Relaxed structures: Ti3TaSi8

In Ti3TaSi8, every Ti atom was replaced by Zr, Nb or Hf. Each began in the structure of Ti3TaSi8, and the atoms and the lattice relaxed within its symmetry.

Ti3TaSi8 (C222), relaxed in r2SCAN (VASP):
{"group": "C222", "cell": {"a": 8.247, "b": 8.544, "c": 4.796}, "sites": [["Si", "4e", 0.1636, 0, 0], ["Si", "4f", 0.1608, 0.5, 0.5], ["Si", "8l", 0.0909, 0.2517, 0.2457], ["Ta", "2d", 0, 0, 0.5], ["Ti", "2b", 0, 0.5, 0], ["Ti", "4k", 0.25, 0.25, 0.7473]]}

Zr3TaSi8 (C222), relaxed in PBE (VASP):
{"group": "C222", "cell": {"a": 8.592, "b": 8.894, "c": 5.048}, "sites": [["Si", "4e", 0.1536, 0, 0], ["Si", "4f", 0.1603, 0.5, 0.5], ["Si", "8l", 0.0947, 0.2453, 0.2515], ["Ta", "2d", 0, 0, 0.5], ["Zr", "2b", 0, 0.5, 0], ["Zr", "4k", 0.25, 0.25, 0.7493]]}

Nb3TaSi8 (C222), relaxed in PBE (VASP):
{"group": "C222", "cell": {"a": 8.482, "b": 8.696, "c": 4.805}, "sites": [["Nb", "2b", 0, 0.5, 0], ["Nb", "4k", 0.25, 0.25, 0.749], ["Si", "4e", 0.1529, 0, 0], ["Si", "4f", 0.1529, 0.5, 0.5], ["Si", "8l", 0.0973, 0.2501, 0.2493], ["Ta", "2d", 0, 0, 0.5]]}

Hf3TaSi8 (C222), relaxed in PBE (VASP):
{"group": "C222", "cell": {"a": 8.537, "b": 8.843, "c": 5.008}, "sites": [["Hf", "2b", 0, 0.5, 0], ["Hf", "4k", 0.25, 0.25, 0.7495], ["Si", "4e", 0.1546, 0, 0], ["Si", "4f", 0.1592, 0.5, 0.5], ["Si", "8l", 0.0949, 0.2463, 0.251], ["Ta", "2d", 0, 0, 0.5]]}

Hf3TaSi8 (C222), held on the lattice of Ti3TaSi8, relaxed in r2SCAN (VASP):
{"group": "C222", "cell": {"a": 8.245, "b": 8.544, "c": 4.795}, "sites": [["Hf", "2b", 0, 0.5, 0], ["Hf", "4k", 0.25, 0.25, 0.7492], ["Si", "4e", 0.1558, 0, 0], ["Si", "4f", 0.1595, 0.5, 0.5], ["Si", "8l", 0.0937, 0.247, 0.2505], ["Ta", "2d", 0, 0, 0.5]]}

Hf3TaSi8 (C222), held on the lattice of Ti3TaSi8, relaxed in PBE (VASP):
{"group": "C222", "cell": {"a": 8.278, "b": 8.585, "c": 4.82}, "sites": [["Hf", "2b", 0, 0.5, 0], ["Hf", "4k", 0.25, 0.25, 0.7492], ["Si", "4e", 0.156, 0, 0], ["Si", "4f", 0.1598, 0.5, 0.5], ["Si", "8l", 0.0934, 0.2471, 0.2505], ["Ta", "2d", 0, 0, 0.5]]}
